Triclinic Cu4Zn2Si2TeSe7 from first principles

Cu4Zn2Si2TeSe7 was built from Cu2ZnSiTe4 (I-42m) by rearranging the Cu and Zn atoms into a pattern of space group P1, then replacing 87.5% of the Te by Se in an ordered pattern.

Structure relaxed by HSE06 in the program VASP. Relaxed separately: r2SCAN (VASP).

Computing times, on virtual CPUs of a shared Intel Xeon server
Method | k-points | One run
HSE06 (VASP) | 2×2×2 | 6.6 min on 16 CPUs
r2SCAN (VASP) | 4×4×3 | 4.6 min on 12 CPUs
sX-LDA (VASP) | 2×2×2 | 8.6 min on 12 CPUs
One run is the wall time to compute the 16-atom cell from scratch, at fixed geometry with those k-points, plus any analysis of its bands, orbitals and charges, which differs between methods. Semilocal runs correct the energies, forces and stresses of HSE06 (VASP) for a coarse k-mesh, and a single run's time leaves them out.

Spin-orbit coupling is left out of the properties listed below, though the crystal holds Te. The HSE06 k-mesh is coarse, which can put its gap about 0.1 eV off.

Property | Method and value
Band gap (eV) | HSE06 gives 1.41, r2SCAN gives 0.68
Formation energy (eV/atom) | HSE06 gives −0.511, r2SCAN gives −0.444
Volume per atom (Å³) | HSE06 gives 22.17, r2SCAN gives 21.81

In HSE06 the gap is direct in this ordered cell; the valence edge is mainly Cu d and Se p. PBEsol in the program VASP disagrees on the band gap, giving 0.27 eV. Local-orbital LDA in the program SIESTA disagrees on the band gap, giving 0.30 eV.

At 0 K, the machine-learned potential PET-OMAD-S finds no imaginary vibration in a supercell of 64 atoms. Its HSE06 energy of mixing from Cu2ZnSiTe4 and Cu2ZnSiSe4 in the P1 structure is +8 meV/atom.

The crystal is triclinic (P1). Its primitive cell in POSCAR format:
Cu4Zn2Si2TeSe7
1.0
-2.8187 -2.7989 -5.5868
-2.795 -2.8195 5.5852
-5.652 5.6566 -0.0223
Si Cu Zn Se Te
2 4 2 7 1
Direct
0.4965 0.5146 0.9914
0.9997 0.9902 0.4986
0.4966 0.9956 0.7518
0.0226 0.5126 0.2507
0.4898 0.9704 0.2506
0.9936 0.9974 0.0037
0.0011 0.5069 0.7535
0.5034 0.5084 0.5027
0.6164 0.3751 0.7619
0.1191 0.8834 0.2629
0.6139 0.8633 0.996
0.1122 0.3545 0.5012
0.1222 0.886 0.7384
0.1412 0.3839 0.9991
0.6431 0.8917 0.5036
0.6285 0.366 0.2341